Crystal record: ScTiCo4Ga6 (Amm2)

ScTiCo4Ga6 was built from ScCo2Ga3 (Cmcm) by replacing 50% of the Sc by Ti in an ordered pattern.

Method
The geometry is from r2SCAN (our DFT code, 500 eV cutoff) under symmetry constraints. Values from the hybrid HSE06 (our DFT code) and PBEsol (our DFT code) follow a separate relaxation.

Computing times, on virtual CPUs of a shared AMD EPYC server
Method | k-points | One run
r2SCAN (our DFT code) | 6×6×7 | 2.3 min on 1 CPU
PBEsol (our DFT code) | 6×6×7 | 85 s on 1 CPU
SCAN+rVV10 (VASP) | 6×6×7 | not given
r2SCAN (our DFT code, second run) | 6×6×7 | 1.9 min on 1 CPU
HISS (our DFT code) | 6×6×7 | 6.3 min on 8 CPUs
HSE06 (our DFT code) | 6×6×7 | 6 min on 8 CPUs
One run is the wall time to compute the 12-atom cell from scratch, at fixed geometry with those k-points, plus any analysis of its bands, orbitals and charges, which differs between methods.

The properties listed below are for a state with no moment on Co. HSE06 tends to make a metal's bands too wide and its moments too large, so a GGA is often nearer to measurement. The density of states is a broadened average over interpolated bands, and can be 20% or more from the value at the Fermi level itself. A review of the runs doubts the density of states, as the average over energy may be far from the value at the Fermi level itself, and can even change the other way.

Structure
data_ScTiCo4Ga6
_symmetry_space_group_name_H-M 'Amm2'
_symmetry_Int_Tables_number 38
_cell_length_a 5.185
_cell_length_b 8.43
_cell_length_c 7.77
_cell_angle_alpha 90
_cell_angle_beta 90
_cell_angle_gamma 90
loop_
_atom_site_label
_atom_site_fract_x
_atom_site_fract_y
_atom_site_fract_z
Ti1 0.5 0 0.9155
Sc1 0 0 0.1146
Co1 0.2516 0.2371 0.4924
Ga1 0.5 0 0.5331
Ga2 0 0 0.4801
Ga3 0.5 0.172 0.23
Ga4 0 0.3333 0.2637

Stability
At 0 K, PBEsol finds no imaginary vibration at the zone centre. Its r2SCAN energy of mixing from ScCo2Ga3 and TiCo2Ga3 in the Cmcm structure is +10 meV/atom.

Properties
Property | r2SCAN | HSE06 | PBEsol
Formation energy (eV/atom) | −0.287 | −0.181 | −0.399
Volume per atom (Å³) | 14.15 | 14.13 | 13.95
Bulk modulus (GPa) | 130 | n/a | 136
Density of states within 0.4 eV of E_F (states/eV per atom) | 0.58 | 0.37 | 0.65
Shear modulus (GPa) | 42 | n/a | 41
Debye temperature from elasticity (K) | 331 | n/a | 328

It has no band gap in r2SCAN. It has none in HISS or HSE06 either.